Relaxed structures: CuCl2

In a sheet of CuCl2, every Cu atom was replaced by Fe, Co or Ni. Each began in the structure of CuCl2, and the atoms and the in-plane lattice relaxed within its symmetry.

A sheet of CuCl2, relaxed in PBEsol (GPAW) (doubtful):
3
Lattice="3.2294 0 0 -1.6147 3.4426 0 0 0 15.7384" pbc="T T F"
Cl 1.615 0.781 6.505
Cu 0 0 7.869
Cl 0 2.662 9.233

A sheet of CuCl2, relaxed in LDA (VASP):
3
Lattice="3.1803 0 0 -1.5901 3.3161 0 0 0 15.7384" pbc="T T F"
Cl 1.59 0.786 6.524
Cu 0 0 7.869
Cl 0 2.53 9.215

A sheet of CuCl2, relaxed in r2SCAN (VASP):
3
Lattice="3.252 0 0 -1.626 3.5169 0 0 0 15.7384" pbc="T T F"
Cl 1.626 0.777 6.501
Cu 0 0 7.869
Cl 0 2.74 9.237

A sheet of FeCl2, spin-polarized, relaxed in PBEsol (GPAW):
3
Lattice="3.432 0 0 -1.716 2.9721 0 0 0 15.8164" pbc="T T F"
Cl 1.716 0.991 6.503
Fe 0 0 7.908
Cl 0 1.981 9.313

A sheet of FeCl2, spin-polarized, relaxed in LDA (VASP):
3
Lattice="3.3665 0 0 -1.6832 2.9154 0 0 0 15.8164" pbc="T T F"
Cl 1.683 0.972 6.511
Fe 0 0 7.908
Cl 0 1.944 9.305

A sheet of FeCl2, spin-polarized, relaxed in r2SCAN (VASP) (doubtful: this method may have relaxed the cell to another structure than the given one):
3
Lattice="3.6637 0 0 -1.8319 3.0291 0 0 0 15.8164" pbc="T T F"
Cl 1.832 1.04 6.541
Fe 0 0 7.908
Cl 0 1.989 9.276

A sheet of NiCl2, spin-polarized, relaxed in PBEsol (GPAW):
3
Lattice="3.4174 0 0 -1.7087 2.9593 0 0 0 15.7176" pbc="T T F"
Cl 1.709 0.986 6.569
Ni 0 0 7.859
Cl 0 1.973 9.148

A sheet of NiCl2, spin-polarized, relaxed in LDA (VASP):
3
Lattice="3.3673 0 0 -1.6836 2.916 0 0 0 15.7176" pbc="T T F"
Cl 1.684 0.972 6.585
Ni 0 0 7.859
Cl 0 1.944 9.133

A sheet of FeCl2, held on the lattice of CuCl2, spin-polarized, relaxed in PBEsol (GPAW) (doubtful):
3
Lattice="3.2295 0 0 -1.6148 3.4421 0 0 0 15.7384" pbc="T T F"
Cl 1.615 1.167 6.528
Fe 0 0 7.869
Cl 0 2.275 9.21

A sheet of FeCl2, held on the lattice of CuCl2, spin-polarized, relaxed in LDA (VASP):
3
Lattice="3.1798 0 0 -1.5899 3.3172 0 0 0 15.7384" pbc="T T F"
Cl 1.59 1.15 6.529
Fe 0 0 7.869
Cl 0 2.168 9.21

A sheet of FeCl2, held on the lattice of CuCl2, spin-polarized, relaxed in r2SCAN (VASP):
3
Lattice="3.3045 0 0 -1.6522 3.4604 0 0 0 15.7384" pbc="T T F"
Cl 1.652 1.125 6.512
Fe 0 0 7.869
Cl 0 2.336 9.226
